Crystal record: K2Mn4Zn2O7 (P42/mnm)

The starting structure is that of K2Zn6O7 (P42nm), with the Zn on one of its sites replaced by Mn.

Method
VASP relaxed the atoms and the lattice in PBE+U, with PBE PAW potentials (O, K_sv, Mn_pv, Zn), a 520 eV cutoff, Gaussian smearing of 0.05 eV, U = 3.9 eV on Mn d and 2×2×7 k-points along the computed cell's own vectors. r2SCAN was run once at that geometry, with no U, from the same starting spins. The spins are collinear and spin–orbit coupling is left out, so no moment has an orbital part. An atom's moment is the part within a sphere round it, so the atoms' moments needn't add up to the cell's. In a test, such moments on V to Ni lay typically 0.2 to 0.4 μB from measured ordered moments. In a test, a search of spin orders like the one below ended with antiparallel spins for three in four known antiferromagnets, and with parallel ones for seven in eight ferromagnets.

Computing times, on virtual CPUs of a shared server
Method | k-points | Work | Runs | Total CPU time
PBE+U (VASP) | 2×2×7 | 1 cell of 30 atoms, relaxed | 7 | 5.1 h
r2SCAN (VASP) | 2×2×7 | 1 cell of 30 atoms, fixed geometry | 1 | 1.6 h
A total includes any relaxation, mostly from another method's geometry, and further runs for band edges, spin states, other properties or references, whose cells and meshes can differ.

A machine-learned potential finds that the relaxed structure, once disturbed, distorts and gains about 6 meV per atom or more. The PBE+U formation energy is against the pure elements, each relaxed by the same method but with no U on Mn. It includes the fitted corrections of Wang et al. (2021) that the Materials Project uses: −0.687 eV for each O and −1.668 eV for each Mn. In a test on known compounds, such values lay typically 0.05 eV per atom from measured enthalpies, and over 0.18 in one case of ten. It doesn't show whether the crystal is stable against other compounds.

Structure
The crystal is tetragonal (P42/mnm). Its 30-atom cell in fractional coordinates:
a, b, c = 11.241, 11.241, 3.46 Å; α, β, γ = 90°, 90°, 90°
O 0.99 0.3059 0.5009
O 0.1941 0.49 0.0009
O 0.3059 0.99 0.5009
O 0.8059 0.51 0.0009
O 0.6853 0.3147 0.5009
O 0.5 0.5 0.0009
O 0.1853 0.1853 0.0009
O 0.3147 0.6853 0.5009
O 0.8147 0.8147 0.0009
O 0.01 0.6941 0.5009
O 0.51 0.8059 0.0009
O 0 0 0.5009
O 0.6941 0.01 0.5009
O 0.49 0.1941 0.0009
K 0.3644 0.3644 0.5009
K 0.8644 0.1356 0.0009
K 0.6356 0.6356 0.5009
K 0.1356 0.8644 0.0009
Mn 0.5842 0.1543 0.5009
Mn 0.0842 0.3457 0.0009
Mn 0.1543 0.5842 0.5009
Mn 0.9158 0.6543 0.0009
Mn 0.3457 0.0842 0.0009
Mn 0.4158 0.8457 0.5009
Mn 0.6543 0.9158 0.0009
Mn 0.8457 0.4158 0.5009
Zn 0.8808 0.8808 0.5009
Zn 0.6192 0.3808 0.0009
Zn 0.1192 0.1192 0.5009
Zn 0.3808 0.6192 0.0009

Spin moments in μB, in the same order of atoms:
PBE+U: 0.03 −0.03 −0.03 −0.03 0.00 0.00 0.00 0.00 0.00 0.03 0.03 0.00 −0.03 0.03 0.00 0.00 0.00 0.00 4.51 4.51 −4.51 4.51 −4.51 4.51 −4.51 −4.51 0.00 0.00 0.00 0.00
r2SCAN: 0.05 −0.05 −0.05 −0.05 0.00 0.00 0.00 0.00 0.00 0.05 0.05 0.00 −0.05 0.05 0.00 0.00 0.00 0.00 4.37 4.37 −4.37 4.37 −4.37 4.37 −4.37 −4.37 0.00 0.00 0.00 0.00

Results
Property | Method and value
Net spin moment of the 30-atom cell | PBE+U gives 0.00 μB, r2SCAN gives 0.00 μB
Formation energy | PBE+U gives −1.814 eV/atom
Volume | PBE+U gives 14.57 Å³ per atom

In PBE+U the state given has antiparallel spins that cancel, and a gap at the computed k-points. Its spins started with sizes of 5 μB on Mn. The crystal was first relaxed from a start with parallel spins, and two other patterns of signs were then tried at that geometry. The lower lay 82 meV per atom of Mn below the first state, so it was relaxed in its turn and is the one given. The first had parallel spins, with a net moment of 40.00 μB for this cell. An order that wasn't tried may lie lower. The relaxation kept the symmetry of the atoms and their starting spins. Any distortions of under 0.02 Å were then averaged out. The crystal started in the space group P42nm and ended in P42/mnm. That change may belong to this one state at 0 K, and need not be seen in a sample.